Relaxed structures: RuTe2

In RuTe2, every Te atom was replaced by S or Se. Each began in the structure of RuTe2, and the atoms and the lattice relaxed within its symmetry.

RuTe2 (Pnnm), relaxed in HSE06 (VASP):
{"group": "Pnnm", "cell": {"a": 5.268, "b": 6.387, "c": 4.019}, "sites": [["Ru", "2a", 0, 0, 0], ["Te", "4g", 0.2176, 0.3686, 0]]}

RuTe2 (Pnnm), relaxed in r2SCAN (VASP):
{"group": "Pnnm", "cell": {"a": 5.331, "b": 6.439, "c": 4.039}, "sites": [["Ru", "2a", 0, 0, 0], ["Te", "4g", 0.2199, 0.367, 0]]}

RuTe2 (Pnnm), relaxed in WC (GPAW):
{"group": "Pnnm", "cell": {"a": 5.264, "b": 6.382, "c": 4.013}, "sites": [["Ru", "2a", 0, 0, 0], ["Te", "4g", 0.2215, 0.366, 0]]}

RuS2 (Pnnm), relaxed in HSE06 (VASP):
{"group": "Pnnm", "cell": {"a": 4.5, "b": 5.607, "c": 3.574}, "sites": [["Ru", "2a", 0, 0, 0], ["S", "4g", 0.1923, 0.3859, 0]]}

RuS2 (Pnnm), relaxed in WC (GPAW):
{"group": "Pnnm", "cell": {"a": 4.521, "b": 5.613, "c": 3.565}, "sites": [["Ru", "2a", 0, 0, 0], ["S", "4g", 0.1998, 0.3808, 0]]}

RuSe2 (Pnnm), relaxed in HSE06 (VASP) (doubtful: two programs disagree under PBEsol):
{"group": "Pnnm", "cell": {"a": 4.832, "b": 5.941, "c": 3.758}, "sites": [["Ru", "2a", 0, 0, 0], ["Se", "4g", 0.2052, 0.377, 0]]}

RuSe2 (Pnnm), relaxed in r2SCAN (VASP) (doubtful: two programs disagree under PBEsol):
{"group": "Pnnm", "cell": {"a": 4.902, "b": 5.984, "c": 3.763}, "sites": [["Ru", "2a", 0, 0, 0], ["Se", "4g", 0.2092, 0.374, 0]]}

RuSe2 (Pnnm), relaxed in WC (GPAW):
{"group": "Pnnm", "cell": {"a": 4.856, "b": 5.949, "c": 3.75}, "sites": [["Ru", "2a", 0, 0, 0], ["Se", "4g", 0.2115, 0.3727, 0]]}
